Orthorhombic SrAu2SiSe4 from first principles

The starting structure is a calculated one, made by putting other elements into a structure from the Materials Project or the Crystallography Open Database and relaxing it with the learned potential PET-OMat.

How was it computed?
r2SCAN: meta-GGA DFT (our DFT code), gave the structure
HSE06: hybrid DFT (our DFT code), relaxed for itself
PBEsol: plane-wave DFT (our DFT code), relaxed for itself
PET-OMAD-S: machine-learned potential, relaxed for itself

Computing times, on virtual CPUs of a shared AMD EPYC server
Method | k-points | One run
r2SCAN (our DFT code) | 5×5×5 | 92 s on 1 CPU
r2SCAN (VASP) | 5×5×5 | not given
PBEsol (our DFT code) | 5×5×5 | 53 s on 1 CPU
SCAN+rVV10 (VASP) | 5×5×5 | not given
r2SCAN+D4 (our DFT code) | 5×5×5 | 42 s on 1 CPU
HSE06 (our DFT code) | 5×5×5 | 95 s on 4 CPUs
HISS (our DFT code) | 3×3×3 | 98 s on 1 CPU
PET-OMAD-S | n/a | under 1 s on 1 CPU
One run is the wall time to compute the 8-atom cell from scratch, at fixed geometry with those k-points, plus any analysis of its bands, orbitals and charges, which differs between methods. Semilocal runs correct the energies, forces and stresses of HISS (our DFT code) for a coarse k-mesh, and a single run's time leaves them out.

Where are the atoms?
Orthorhombic, I222 (No. 23), with a = 6.579 Å, b = 7.744 Å, c = 8.437 Å
Si 2d (0, 1/2, 0)
Se 8k (0.193, 0.328, 0.164)
Sr 2a (0, 0, 0)
Au 4h (0, 0.190, 1/2)

Sr has 4 Se at 3.16 Å; Si has 4 Se at 2.30 Å.

What does the calculation predict?
Property | r2SCAN | HSE06 | PBEsol | PET-OMAD-S
Band gap (eV) | 1.23 | 1.82 | 0.49 | n/a
Formation energy (eV/atom) | −0.805 | −0.796 | −0.664 | −0.660
Volume per atom (Å³) | 26.87 | 27.45 | 25.36 | 25.17
Bulk modulus (GPa) | n/a | n/a | 32 | n/a
Harmonic-mean electron mass (m_e) | 0.268 | n/a | 0.241 | n/a
Harmonic-mean hole mass (m_e) | 0.54 | n/a | 0.37 | n/a
Shear modulus (GPa) | n/a | n/a | 9 | n/a

In r2SCAN the gap is indirect; the valence edge is mainly Se p, Au s and Au d.

What is known of its stability?
At 0 K, PBEsol finds no imaginary vibration at the zone centre, though PET-OMAD-S finds a vibration that is very soft or unstable.